Relaxed structures: NbAl3

Shear strain was applied to NbAl3 between [110] and [001]. The strain is the decrease of the right angle between them, in hundredths of a radian. Only the atoms relaxed in the strained cells.

NbAl3 (I4/mmm), +0.75% shear strain between [110] and [001], relaxed in PBEsol:
{"group": "C2/m", "cell": {"a": 5.407, "b": 5.407, "c": 5.049, "beta": 121.94}, "sites": [["Al", "2b", 0, 0.5, 0], ["Al", "4h", 0, 0.2498, 0.5], ["Nb", "2a", 0, 0, 0]]}

NbAl3 (I4/mmm), +1.5% shear strain between [110] and [001], relaxed in PBEsol:
{"group": "C2/m", "cell": {"a": 5.407, "b": 5.407, "c": 5.032, "beta": 121.64}, "sites": [["Al", "2b", 0, 0.5, 0], ["Al", "4h", 0, 0.2495, 0.5], ["Nb", "2a", 0, 0, 0]]}

NbAl3 (I4/mmm), +2.25% shear strain between [110] and [001], relaxed in PBEsol:
{"group": "C2/m", "cell": {"a": 5.407, "b": 5.407, "c": 5.015, "beta": 121.33}, "sites": [["Al", "2b", 0, 0.5, 0], ["Al", "4h", 0, 0.2493, 0.5], ["Nb", "2a", 0, 0, 0]]}
